Trigonal Mg2Pb2SSe3 from first principles

This crystal was derived from Mg2Cd2SSe3 (P3m1; itself made from CdSe by substitution) by replacing Cd by Pb.

Method
The geometry is from HSE06 (VASP, 450 eV cutoff) under symmetry constraints. Values from r2SCAN (VASP) and the machine-learned potential MACE-MPA-0 follow a separate relaxation.

Computing times, on virtual CPUs of a shared Intel Xeon server
Method | k-points | One run
HSE06 (VASP) | 3×3×1 | not given
r2SCAN (VASP) | 7×7×2 | not given
GLLB-SC (GPAW) | 7×7×2 | 84 s on 2 CPUs
MS1 (VASP) | 7×7×2 | not given
HSE12 (VASP) | 4×4×1 | not given
MACE-MPA-0 | n/a | under 1 s on 1 CPU
One run is the wall time to compute the 8-atom cell from scratch, at fixed geometry with those k-points, plus any analysis of its bands, orbitals and charges, which differs between methods. Semilocal runs correct the energies, forces and stresses of HSE06 (VASP) for a coarse k-mesh, and a single run's time leaves them out.

A machine-learned potential finds that this structure, once disturbed, distorts and gains at least 62 meV per atom. Spin-orbit coupling is left out of the properties listed below, though the crystal holds Pb. The formation energy's elemental references include the S8 molecule. The HSE06 k-mesh is coarse, which can put its gap about 0.1 eV off.

Structure
data_Mg2Pb2SSe3
_symmetry_space_group_name_H-M 'P3m1'
_symmetry_Int_Tables_number 156
_cell_length_a 4.305
_cell_length_b 4.305
_cell_length_c 15.55
_cell_angle_alpha 90
_cell_angle_beta 90
_cell_angle_gamma 120
loop_
_atom_site_label
_atom_site_fract_x
_atom_site_fract_y
_atom_site_fract_z
Mg1 0.6667 0.3333 0.7753
Mg2 0.3333 0.6667 0.9851
S1 0.3333 0.6667 0.1468
Se1 0.6667 0.3333 0.4272
Se2 0.6667 0.3333 0.9433
Se3 0.3333 0.6667 0.7271
Pb1 0.6667 0.3333 0.2256
Pb2 0.3333 0.6667 0.5213

Properties
Band gap (eV): HSE06 gives 1.98, r2SCAN gives 1.62
Formation energy (eV/atom): HSE06 gives −0.901, r2SCAN gives −0.964, MACE-MPA-0 gives −0.829
Volume per atom (Å³): HSE06 gives 31.20, r2SCAN gives 31.06, MACE-MPA-0 gives 32.28
Harmonic-mean electron mass (m_e): r2SCAN gives 0.666

In HSE06 the gap is indirect. GLLB-SC in the program GPAW disagrees on the band gap, giving 2.71 eV.

Stability
At 0 K, HSE06 finds a vibration that is very soft or unstable.